Relaxed structures: HfPtSi

Biaxial strain was applied to HfPtSi in the (001) plane. Positive strain is tensile. Indices refer to the conventional cell of the ordered crystal (Pnma). The atoms and the rest of the lattice relaxed, so that the only stress is the imposed one.

HfPtSi (Pnma), -1% biaxial strain in the (001) plane, relaxed in PBEsol (VASP):
{"group": "Pnma", "cell": {"a": 6.46, "b": 3.826, "c": 7.552}, "sites": [["Hf", "4c", 0.0271, 0.25, 0.3238], ["Pt", "4c", 0.1454, 0.25, 0.9343], ["Si", "4c", 0.2389, 0.75, 0.1233]]}

HfPtSi (Pnma), +2% biaxial strain in the (001) plane, relaxed in PBEsol (VASP):
{"group": "Pnma", "cell": {"a": 6.655, "b": 3.942, "c": 7.392}, "sites": [["Hf", "4c", 0.0228, 0.25, 0.3213], ["Pt", "4c", 0.1447, 0.25, 0.9373], ["Si", "4c", 0.2394, 0.75, 0.1219]]}

HfPtSi (Pnma), +2% biaxial strain in the (001) plane, other dimensions held, relaxed in PBEsol (VASP):
{"group": "Pnma", "cell": {"a": 6.655, "b": 3.942, "c": 7.494}, "sites": [["Hf", "4c", 0.0239, 0.25, 0.3216], ["Pt", "4c", 0.1447, 0.25, 0.9363], ["Si", "4c", 0.2392, 0.75, 0.1219]]}
